Relaxed structures: FePt4Ni4

One point defect at a time was put into FePt4Ni4: Ni vacancy; Fe-on-Ni antisite; Pt vacancy. The perfect cell has 27 atoms. Its lattice was held, and the atoms relaxed.

FePt4Ni4 (I4/mmm), spin-polarized, relaxed in r2SCAN:
{"group": "I4/mmm", "cell": {"a": 7.863, "c": 3.78}, "sites": [["Fe", "2a", 0, 0, 0], ["Ni", "8h", 0.161, 0.161, 0.5], ["Pt", "8i", 0, 0.3199, 0]]}

A neutral Ni vacancy in FePt4Ni4 (I4/mmm), 27-atom cell, spin-polarized, relaxed in r2SCAN:
{"group": "Fmm2", "cell": {"a": 11.12, "b": 11.34, "c": 11.12}, "sites": [["Fe", "4a", 0, 0, 0.9993], ["Fe", "8c", 0, 0.165, 0.5013], ["Ni", "4a", 0, 0, 0.3419], ["Ni", "8c", 0, 0.1661, 0.8377], ["Ni", "8c", 0, 0.1672, 0.1614], ["Ni", "8d", 0.1618, 0, 0.5015], ["Ni", "16e", 0.1616, 0.167, 0.9998], ["Pt", "8d", 0.1584, 0, 0.8379], ["Pt", "8d", 0.1616, 0, 0.1597], ["Pt", "16e", 0.1579, 0.1648, 0.6599], ["Pt", "16e", 0.16, 0.1666, 0.34]]}

A neutral Ni vacancy in FePt4Ni4 (I4/mmm), 27-atom cell, spin-polarized, relaxed in PBEsol:
{"group": "Fmm2", "cell": {"a": 11.069, "b": 11.182, "c": 11.069}, "sites": [["Fe", "4a", 0, 0, 0.9999], ["Fe", "8c", 0, 0.1654, 0.4997], ["Ni", "4a", 0, 0, 0.6613], ["Ni", "8c", 0, 0.1667, 0.1603], ["Ni", "8c", 0, 0.1669, 0.8389], ["Ni", "8d", 0.1604, 0, 0.4996], ["Ni", "16e", 0.1626, 0.1672, 0.9994], ["Pt", "8d", 0.1584, 0, 0.1613], ["Pt", "8d", 0.1624, 0, 0.8402], ["Pt", "16e", 0.1567, 0.164, 0.3396], ["Pt", "16e", 0.1606, 0.1667, 0.6609]]}

A neutral Fe-on-Ni antisite in FePt4Ni4 (I4/mmm), 27-atom cell, spin-polarized, relaxed in r2SCAN:
{"group": "Fmm2", "cell": {"a": 11.12, "b": 11.34, "c": 11.12}, "sites": [["Fe", "4a", 0, 0, 0.0001], ["Fe", "4a", 0, 0, 0.6717], ["Fe", "8c", 0, 0.172, 0.497], ["Ni", "4a", 0, 0, 0.3374], ["Ni", "8c", 0, 0.1656, 0.1602], ["Ni", "8c", 0, 0.1656, 0.8393], ["Ni", "8d", 0.1552, 0, 0.5006], ["Ni", "16e", 0.1625, 0.1668, 0], ["Pt", "8d", 0.1613, 0, 0.1588], ["Pt", "8d", 0.1618, 0, 0.8419], ["Pt", "16e", 0.1586, 0.1667, 0.6596], ["Pt", "16e", 0.1599, 0.1665, 0.3391]]}

A neutral Fe-on-Ni antisite in FePt4Ni4 (I4/mmm), 27-atom cell, spin-polarized, relaxed in PBEsol:
{"group": "Fmm2", "cell": {"a": 11.069, "b": 11.182, "c": 11.069}, "sites": [["Fe", "4a", 0, 0, 0.3309], ["Fe", "4a", 0, 0, 0.9999], ["Fe", "8c", 0, 0.1705, 0.5021], ["Ni", "4a", 0, 0, 0.6626], ["Ni", "8c", 0, 0.1654, 0.1615], ["Ni", "8c", 0, 0.1659, 0.8397], ["Ni", "8d", 0.1559, 0, 0.4994], ["Ni", "16e", 0.1621, 0.1667, 0.9998], ["Pt", "8d", 0.1612, 0, 0.8406], ["Pt", "8d", 0.1617, 0, 0.159], ["Pt", "16e", 0.1591, 0.1666, 0.34], ["Pt", "16e", 0.1602, 0.1666, 0.6607]]}

A neutral Pt vacancy in FePt4Ni4 (I4/mmm), 27-atom cell, spin-polarized, relaxed in r2SCAN:
{"group": "Imm2", "cell": {"a": 7.863, "b": 11.34, "c": 7.863}, "sites": [["Fe", "2a", 0, 0, 0.9896], ["Fe", "4d", 0, 0.3327, 0.0009], ["Ni", "4c", 0.162, 0.5, 0.1625], ["Ni", "4c", 0.1625, 0.5, 0.8403], ["Ni", "8e", 0.1591, 0.1651, 0.8368], ["Ni", "8e", 0.1613, 0.1664, 0.1601], ["Pt", "2a", 0, 0, 0.3206], ["Pt", "4c", 0.1815, 0.5, 0.4966], ["Pt", "4d", 0, 0.3314, 0.6796], ["Pt", "4d", 0, 0.3316, 0.3209], ["Pt", "8e", 0.1771, 0.1626, 0.5052]]}

A neutral Pt vacancy in FePt4Ni4 (I4/mmm), 27-atom cell, spin-polarized, relaxed in PBEsol:
{"group": "Imm2", "cell": {"a": 7.827, "b": 11.182, "c": 7.827}, "sites": [["Fe", "2a", 0, 0, 0.0118], ["Fe", "4d", 0, 0.332, 0.9993], ["Ni", "4c", 0.1615, 0.5, 0.8374], ["Ni", "4c", 0.1621, 0.5, 0.1607], ["Ni", "8e", 0.1594, 0.1649, 0.1634], ["Ni", "8e", 0.1616, 0.1666, 0.8396], ["Pt", "2a", 0, 0, 0.6796], ["Pt", "4c", 0.1804, 0.5, 0.5019], ["Pt", "4d", 0, 0.3313, 0.3205], ["Pt", "4d", 0, 0.3316, 0.6783], ["Pt", "8e", 0.1769, 0.1624, 0.495]]}
